Trigonal TiVWCo9 from first principles

The starting structure is a calculated one, made by putting other elements into a structure from the Materials Project or the Crystallography Open Database and relaxing it with the learned potential PET-OMat.

We optimised the atoms and lattice with plane-wave r2SCAN in VASP, keeping the symmetry. We then ran mBEEF (VASP) on the result. For comparison we relaxed it with PBEsol (VASP) and the machine-learned potential PET-OMat-S.

Computing times, on virtual CPUs of a shared Intel Xeon server
Method | k-points | One run
r2SCAN (VASP) | 7×7×7 | not given
r2SCAN (GPAW) | 7×7×7 | 5.7 min on 8 CPUs
PBEsol (VASP) | 7×7×7 | not given
mBEEF (VASP) | 7×7×7 | not given
PET-OMat-S | n/a | under 1 s on 1 CPU
One run is the wall time to compute the 12-atom cell from scratch, at fixed geometry with those k-points, plus any analysis of its bands, orbitals and charges, which differs between methods.

The properties listed below are for a state with no moment on Co. mBEEF is a meta-GGA that was fitted to molecules, solids and adsorption together. The density of states is a broadened average over interpolated bands, and can be 20% or more from the value at the Fermi level itself.

Trigonal, R3m (No. 160, hexagonal axes), with a = 5.002 Å, c = 18.225 Å
Ti 3a (0, 0, 0.9999)
V 3a (0, 0, 0.2180)
Co 9b (0.0136, 0.5068, 0.2223), 9b (0.1649, 0.3299, 0.3320), 9b (0.1723, 0.3445, 0.1113)
W 3a (0, 0, 0.7795)

Property | r2SCAN | PBEsol | PET-OMat-S | mBEEF
Formation energy (eV/atom) | −0.002 | −0.219 | −0.181 | n/a
Volume per atom (Å³) | 10.97 | 10.83 | 11.30 | n/a
Bulk modulus (GPa) | n/a | n/a | 211 | n/a
Density of states within 0.4 eV of E_F (states/eV per atom) | 0.90 | 1.11 | n/a | 0.80

It has no band gap in r2SCAN, and the states at the Fermi level are mainly Co d.

At 0 K, PET-OMat-S finds no imaginary vibration in a supercell of 48 atoms.